Relaxed structures: Co3Al3Si

In Co3Al3Si, one Si atom in 4 was replaced by Ga, As or Bi. All runs used one cell of 28 atoms, in which the atoms and the lattice relaxed.

Co3Al3Si (R-3m), spin-polarized, relaxed in PBEsol (our DFT code):
{"group": "R-3m", "cell": {"a": 7.806, "c": 4.903}, "sites": [["Al", "9e", 0, 0.5, 0], ["Co", "9d", 0, 0.5, 0.5], ["Si", "3a", 0, 0, 0]]}

Ga substituting for Si in Co3Al3Si (R-3m), 1 in 4, spin-polarized, relaxed in PBEsol (our DFT code):
{"group": "R-3m", "cell": {"a": 7.841, "c": 19.602}, "sites": [["Al", "9d", 0, 0.5, 0.5], ["Al", "9e", 0, 0.5, 0], ["Al", "18h", 0.002, 0.501, 0.2507], ["Co", "18h", 0.001, 0.5005, 0.1256], ["Co", "18h", 0.0077, 0.5038, 0.3764], ["Ga", "3a", 0, 0, 0], ["Si", "3b", 0, 0, 0.5], ["Si", "6c", 0, 0, 0.2496]]}

Ga substituting for Si in Co3Al3Si (R-3m), 1 in 4, spin-polarized, relaxed in r2SCAN (VASP) (doubtful):
{"group": "R-3m", "cell": {"a": 7.854, "c": 19.601}, "sites": [["Al", "9d", 0, 0.5, 0.5], ["Al", "9e", 0, 0.5, 0], ["Al", "18h", 0.0022, 0.5011, 0.2506], ["Co", "18h", 0.0009, 0.5005, 0.1256], ["Co", "18h", 0.0075, 0.5037, 0.3763], ["Ga", "3a", 0, 0, 0], ["Si", "3b", 0, 0, 0.5], ["Si", "6c", 0, 0, 0.2497]]}

As substituting for Si in Co3Al3Si (R-3m), 1 in 4, spin-polarized, relaxed in PBEsol (our DFT code):
{"group": "R-3m", "cell": {"a": 7.829, "c": 19.647}, "sites": [["Al", "9d", 0, 0.5, 0.5], ["Al", "9e", 0, 0.5, 0], ["Al", "18h", 0.0086, 0.5043, 0.2501], ["As", "3a", 0, 0, 0], ["Co", "18h", 0.0005, 0.5002, 0.8744], ["Co", "18h", 0.002, 0.501, 0.3758], ["Si", "3b", 0, 0, 0.5], ["Si", "6c", 0, 0, 0.2508]]}

As substituting for Si in Co3Al3Si (R-3m), 1 in 4, spin-polarized, relaxed in r2SCAN (VASP) (doubtful):
{"group": "R-3m", "cell": {"a": 7.847, "c": 19.671}, "sites": [["Al", "9d", 0, 0.5, 0.5], ["Al", "9e", 0, 0.5, 0], ["Al", "18h", 0.0097, 0.5048, 0.2499], ["As", "3a", 0, 0, 0], ["Co", "18h", 0.0009, 0.5005, 0.8745], ["Co", "18h", 0.0014, 0.5007, 0.3757], ["Si", "3b", 0, 0, 0.5], ["Si", "6c", 0, 0, 0.2505]]}

Bi substituting for Si in Co3Al3Si (R-3m), 1 in 4, spin-polarized, relaxed in PBEsol (our DFT code):
{"group": "R-3m", "cell": {"a": 7.94, "c": 19.703}, "sites": [["Al", "9d", 0, 0.5, 0.5], ["Al", "9e", 0, 0.5, 0], ["Al", "18h", 0.0208, 0.5104, 0.2508], ["Bi", "3a", 0, 0, 0], ["Co", "18h", 0.0008, 0.5004, 0.1268], ["Co", "18h", 0.0173, 0.5086, 0.3788], ["Si", "3b", 0, 0, 0.5], ["Si", "6c", 0, 0, 0.2475]]}

Bi substituting for Si in Co3Al3Si (R-3m), 1 in 4, spin-polarized, relaxed in r2SCAN (VASP) (doubtful):
{"group": "R-3m", "cell": {"a": 7.962, "c": 19.723}, "sites": [["Al", "9d", 0, 0.5, 0.5], ["Al", "9e", 0, 0.5, 0], ["Al", "18h", 0.0214, 0.5107, 0.2503], ["Bi", "3a", 0, 0, 0], ["Co", "18h", 0.0001, 0.5, 0.1265], ["Co", "18h", 0.0165, 0.5082, 0.3782], ["Si", "3b", 0, 0, 0.5], ["Si", "6c", 0, 0, 0.2472]]}
